Relaxed structures: CdZnSe2

Films of CdZnSe2 with (11-20) faces were cut to different thicknesses. Each has the bulk's composition, and bare surfaces. The in-plane lattice was held at the bulk's, and all atoms relaxed.

The (11-20) surface of CdZnSe2 (P3m1), 4.2 Å film, relaxed in PBE (GPAW):
8
Lattice="7.2719 0 0 0 6.9385 0 0 0 15.1051" pbc="T T F"
Se 1.259 4.561 6.2
Se 3.594 0.874 6.461
Zn 1.532 6.757 7.169
Cd 3.311 3.346 7.255
Cd 6.947 3.346 7.85
Zn 5.168 6.757 7.936
Se 7.23 0.874 8.644
Se 4.895 4.561 8.905

The (11-20) surface of CdZnSe2 (P3m1), 6.3 Å film, relaxed in PBE (GPAW):
12
Lattice="7.2719 0 0 0 6.9385 0 0 0 17.2102" pbc="T T F"
Se 1.052 4.508 6.268
Se 3.746 0.77 6.457
Cd 3.258 3.286 6.843
Zn 1.609 6.728 7.003
Zn 4.803 0.111 8.605
Se 0.033 0.855 8.605
Cd 0.09 3.618 8.605
Se 4.831 4.508 8.605
Zn 1.609 6.728 10.207
Cd 3.258 3.286 10.367
Se 3.746 0.77 10.753
Se 1.052 4.508 10.942

The (11-20) surface of CdZnSe2 (P3m1), 8.4 Å film, relaxed in PBE (GPAW):
16
Lattice="7.2719 0 0 0 6.9385 0 0 0 19.3154" pbc="T T F"
Se 1.11 4.505 6.176
Se 3.704 0.765 6.508
Cd 3.241 3.271 6.975
Zn 1.595 6.679 7.083
Cd 0.044 3.535 8.388
Zn 4.838 0.068 8.569
Se 0.016 0.825 8.63
Se 4.844 4.489 8.67
Se 1.208 4.489 10.645
Zn 1.202 0.068 10.746
Se 3.652 0.825 10.686
Cd 3.68 3.535 10.927
Zn 5.231 6.679 12.232
Cd 6.877 3.271 12.34
Se 0.068 0.765 12.808
Se 4.746 4.505 13.14

The (11-20) surface of CdZnSe2 (P3m1), 10.5 Å film, relaxed in PBE (GPAW):
20
Lattice="7.2719 0 0 0 6.9385 0 0 0 21.4205" pbc="T T F"
Se 1.067 4.493 6.208
Se 3.702 0.738 6.526
Cd 3.219 3.249 6.898
Zn 1.59 6.662 7.102
Cd 0.063 3.52 8.464
Se 4.86 4.488 8.542
Zn 4.833 0.059 8.608
Se 0.011 0.813 8.656
Zn 1.235 0.039 10.71
Se 3.662 0.809 10.71
Cd 3.691 3.507 10.71
Se 1.201 4.473 10.71
Zn 4.833 0.059 12.813
Se 0.011 0.813 12.764
Se 4.86 4.488 12.879
Cd 0.063 3.52 12.957
Zn 1.59 6.662 14.319
Cd 3.219 3.249 14.523
Se 3.702 0.738 14.894
Se 1.067 4.493 15.212
